Relaxed structures: AlSiP

In AlSiP, every Si atom was replaced by Ge or Pb. Each began in the structure of AlSiP, and the atoms and the lattice relaxed within its symmetry.

AlSiP (P3m1), relaxed in PBEsol (Quantum ESPRESSO):
{"group": "P3m1", "cell": {"a": 3.854, "c": 9.513}, "sites": [["Al", "1a", 0, 0, 0.9999], ["Al", "1b", "1/3", "2/3", 0.3333], ["P", "1b", "1/3", "2/3", 0.0864], ["P", "1c", "2/3", "1/3", 0.4185], ["Si", "1a", 0, 0, 0.7404], ["Si", "1c", "2/3", "1/3", 0.6588]]}

AlSiP (P3m1), relaxed in MS2 (GPAW):
{"group": "P3m1", "cell": {"a": 3.859, "c": 9.527}, "sites": [["Al", "1a", 0, 0, 0.9999], ["Al", "1b", "1/3", "2/3", 0.3335], ["P", "1b", "1/3", "2/3", 0.0868], ["P", "1c", "2/3", "1/3", 0.4185], ["Si", "1a", 0, 0, 0.74], ["Si", "1c", "2/3", "1/3", 0.6584]]}

AlSiP (P3m1), relaxed in SCAN+rVV10 (VASP):
{"group": "P3m1", "cell": {"a": 3.848, "c": 9.5}, "sites": [["Al", "1a", 0, 0, 0.9997], ["Al", "1b", "1/3", "2/3", 0.3333], ["P", "1b", "1/3", "2/3", 0.0867], ["P", "1c", "2/3", "1/3", 0.4188], ["Si", "1a", 0, 0, 0.7399], ["Si", "1c", "2/3", "1/3", 0.6588]]}

AlGeP (P3m1), relaxed in MS2 (GPAW):
{"group": "P3m1", "cell": {"a": 3.917, "c": 9.648}, "sites": [["Al", "1a", 0, 0, 0.0049], ["Al", "1b", "1/3", "2/3", 0.3318], ["Ge", "1a", 0, 0, 0.7458], ["Ge", "1c", "2/3", "1/3", 0.6564], ["P", "1b", "1/3", "2/3", 0.087], ["P", "1c", "2/3", "1/3", 0.4113]]}

AlGeP (P3m1), relaxed in SCAN+rVV10 (VASP):
{"group": "P3m1", "cell": {"a": 3.902, "c": 9.611}, "sites": [["Al", "1a", 0, 0, 0.0047], ["Al", "1b", "1/3", "2/3", 0.3315], ["Ge", "1a", 0, 0, 0.7462], ["Ge", "1c", "2/3", "1/3", 0.657], ["P", "1b", "1/3", "2/3", 0.0866], ["P", "1c", "2/3", "1/3", 0.4112]]}

AlPbP (P3m1), unstable to distortion according to a learned potential, relaxed in SCAN+rVV10 (VASP):
{"group": "P3m1", "cell": {"a": 3.766, "c": 12.392}, "sites": [["Al", "1a", 0, 0, 0.0457], ["Al", "1b", "1/3", "2/3", 0.3043], ["P", "1b", "1/3", "2/3", 0.1104], ["P", "1c", "2/3", "1/3", 0.3686], ["Pb", "1a", 0, 0, 0.8154], ["Pb", "1c", "2/3", "1/3", 0.5929]]}

AlGeP (P3m1), held on the lattice of AlSiP, relaxed in r2SCAN (VASP):
{"group": "P3m1", "cell": {"a": 3.859, "c": 9.521}, "sites": [["Al", "1a", 0, 0, 0.0047], ["Al", "1b", "1/3", "2/3", 0.3314], ["Ge", "1a", 0, 0, 0.7466], ["Ge", "1c", "2/3", "1/3", 0.6568], ["P", "1b", "1/3", "2/3", 0.0864], ["P", "1c", "2/3", "1/3", 0.4114]]}

AlGeP (P3m1), held on the lattice of AlSiP, relaxed in SCAN+rVV10 (VASP):
{"group": "P3m1", "cell": {"a": 3.848, "c": 9.5}, "sites": [["Al", "1a", 0, 0, 0.0044], ["Al", "1b", "1/3", "2/3", 0.3315], ["Ge", "1a", 0, 0, 0.7466], ["Ge", "1c", "2/3", "1/3", 0.6567], ["P", "1b", "1/3", "2/3", 0.0866], ["P", "1c", "2/3", "1/3", 0.4113]]}
